Relaxed structures: CaMgAl4

In CaMgAl4, every Mg atom was replaced by Zn, Ag or Cd. Each began in the structure of CaMgAl4, and the atoms and the lattice relaxed within its symmetry.

CaMgAl4 (F-43m), relaxed in AM05 (VASP):
{"group": "F-43m", "cell": {"a": 7.803}, "sites": [["Al", "16e", 0.1249, 0.1249, 0.6249], ["Ca", "4a", 0, 0, 0], ["Mg", "4c", 0.25, 0.25, 0.25]]}

CaMgAl4 (F-43m), relaxed in mBEEF (VASP):
{"group": "F-43m", "cell": {"a": 7.833}, "sites": [["Al", "16e", 0.1248, 0.1248, 0.6248], ["Ca", "4a", 0, 0, 0], ["Mg", "4c", 0.25, 0.25, 0.25]]}

CaMgAl4 (F-43m), relaxed in revTPSS (VASP):
{"group": "F-43m", "cell": {"a": 7.814}, "sites": [["Al", "16e", 0.1249, 0.1249, 0.6249], ["Ca", "4a", 0, 0, 0], ["Mg", "4c", 0.25, 0.25, 0.25]]}

CaZnAl4 (F-43m), relaxed in PBEsol (our DFT code):
{"group": "F-43m", "cell": {"a": 7.741}, "sites": [["Al", "16e", 0.1251, 0.1251, 0.6251], ["Ca", "4a", 0, 0, 0], ["Zn", "4c", 0.25, 0.25, 0.25]]}

CaZnAl4 (F-43m), relaxed in AM05 (VASP):
{"group": "F-43m", "cell": {"a": 7.738}, "sites": [["Al", "16e", 0.1251, 0.1251, 0.6251], ["Ca", "4a", 0, 0, 0], ["Zn", "4c", 0.25, 0.25, 0.25]]}

CaZnAl4 (F-43m), relaxed in mBEEF (VASP):
{"group": "F-43m", "cell": {"a": 7.778}, "sites": [["Al", "16e", 0.1253, 0.1253, 0.6253], ["Ca", "4a", 0, 0, 0], ["Zn", "4c", 0.25, 0.25, 0.25]]}

CaZnAl4 (F-43m), relaxed in revTPSS (VASP):
{"group": "F-43m", "cell": {"a": 7.717}, "sites": [["Al", "16e", 0.125, 0.125, 0.625], ["Ca", "4a", 0, 0, 0], ["Zn", "4c", 0.25, 0.25, 0.25]]}

CaZnAl4 (F-43m), relaxed in LDA (SIESTA):
{"group": "F-43m", "cell": {"a": 7.645}, "sites": [["Al", "16e", 0.1251, 0.1251, 0.6251], ["Ca", "4a", 0, 0, 0], ["Zn", "4c", 0.25, 0.25, 0.25]]}

CaAgAl4 (F-43m), unstable to distortion according to a learned potential, relaxed in PBEsol (our DFT code):
{"group": "F-43m", "cell": {"a": 7.738}, "sites": [["Ag", "4c", 0.25, 0.25, 0.25], ["Al", "16e", 0.1255, 0.1255, 0.6255], ["Ca", "4a", 0, 0, 0]]}

CaAgAl4 (F-43m), unstable to distortion according to a learned potential, relaxed in AM05 (VASP):
{"group": "F-43m", "cell": {"a": 7.737}, "sites": [["Ag", "4c", 0.25, 0.25, 0.25], ["Al", "16e", 0.1254, 0.1254, 0.6254], ["Ca", "4a", 0, 0, 0]]}

CaAgAl4 (F-43m), unstable to distortion according to a learned potential, relaxed in mBEEF (VASP):
{"group": "F-43m", "cell": {"a": 7.784}, "sites": [["Ag", "4c", 0.25, 0.25, 0.25], ["Al", "16e", 0.1259, 0.1259, 0.6259], ["Ca", "4a", 0, 0, 0]]}

CaAgAl4 (F-43m), unstable to distortion according to a learned potential, relaxed in revTPSS (VASP):
{"group": "F-43m", "cell": {"a": 7.747}, "sites": [["Ag", "4c", 0.25, 0.25, 0.25], ["Al", "16e", 0.1254, 0.1254, 0.6254], ["Ca", "4a", 0, 0, 0]]}

CaAgAl4 (F-43m), unstable to distortion according to a learned potential, relaxed in LDA (SIESTA):
{"group": "F-43m", "cell": {"a": 7.647}, "sites": [["Ag", "4c", 0.25, 0.25, 0.25], ["Al", "16e", 0.1255, 0.1255, 0.6255], ["Ca", "4a", 0, 0, 0]]}

CaCdAl4 (F-43m), relaxed in PBEsol (our DFT code):
{"group": "F-43m", "cell": {"a": 7.841}, "sites": [["Al", "16e", 0.1253, 0.1253, 0.6253], ["Ca", "4a", 0, 0, 0], ["Cd", "4c", 0.25, 0.25, 0.25]]}

CaCdAl4 (F-43m), relaxed in AM05 (VASP):
{"group": "F-43m", "cell": {"a": 7.839}, "sites": [["Al", "16e", 0.1253, 0.1253, 0.6253], ["Ca", "4a", 0, 0, 0], ["Cd", "4c", 0.25, 0.25, 0.25]]}

CaCdAl4 (F-43m), relaxed in mBEEF (VASP):
{"group": "F-43m", "cell": {"a": 7.881}, "sites": [["Al", "16e", 0.1254, 0.1254, 0.6254], ["Ca", "4a", 0, 0, 0], ["Cd", "4c", 0.25, 0.25, 0.25]]}

CaCdAl4 (F-43m), relaxed in revTPSS (VASP):
{"group": "F-43m", "cell": {"a": 7.846}, "sites": [["Al", "16e", 0.1252, 0.1252, 0.6252], ["Ca", "4a", 0, 0, 0], ["Cd", "4c", 0.25, 0.25, 0.25]]}

CaCdAl4 (F-43m), relaxed in LDA (SIESTA):
{"group": "F-43m", "cell": {"a": 7.752}, "sites": [["Al", "16e", 0.1253, 0.1253, 0.6253], ["Ca", "4a", 0, 0, 0], ["Cd", "4c", 0.25, 0.25, 0.25]]}

CaZnAl4 (F-43m), held on the lattice of CaMgAl4, relaxed in r2SCAN (our DFT code):
{"group": "F-43m", "cell": {"a": 7.819}, "sites": [["Al", "16e", 0.1251, 0.1251, 0.6251], ["Ca", "4a", 0, 0, 0], ["Zn", "4c", 0.25, 0.25, 0.25]]}

CaZnAl4 (F-43m), held on the lattice of CaMgAl4, relaxed in PBEsol (our DFT code):
{"group": "F-43m", "cell": {"a": 7.804}, "sites": [["Al", "16e", 0.1251, 0.1251, 0.6251], ["Ca", "4a", 0, 0, 0], ["Zn", "4c", 0.25, 0.25, 0.25]]}

CaZnAl4 (F-43m), held on the lattice of CaMgAl4, relaxed in AM05 (VASP):
{"group": "F-43m", "cell": {"a": 7.803}, "sites": [["Al", "16e", 0.1251, 0.1251, 0.6251], ["Ca", "4a", 0, 0, 0], ["Zn", "4c", 0.25, 0.25, 0.25]]}

CaZnAl4 (F-43m), held on the lattice of CaMgAl4, relaxed in mBEEF (VASP):
{"group": "F-43m", "cell": {"a": 7.833}, "sites": [["Al", "16e", 0.1252, 0.1252, 0.6252], ["Ca", "4a", 0, 0, 0], ["Zn", "4c", 0.25, 0.25, 0.25]]}

CaZnAl4 (F-43m), held on the lattice of CaMgAl4, relaxed in revTPSS (VASP):
{"group": "F-43m", "cell": {"a": 7.815}, "sites": [["Al", "16e", 0.125, 0.125, 0.625], ["Ca", "4a", 0, 0, 0], ["Zn", "4c", 0.25, 0.25, 0.25]]}

CaZnAl4 (F-43m), held on the lattice of CaMgAl4, relaxed in LDA (SIESTA):
{"group": "F-43m", "cell": {"a": 7.729}, "sites": [["Al", "16e", 0.1251, 0.1251, 0.6251], ["Ca", "4a", 0, 0, 0], ["Zn", "4c", 0.25, 0.25, 0.25]]}
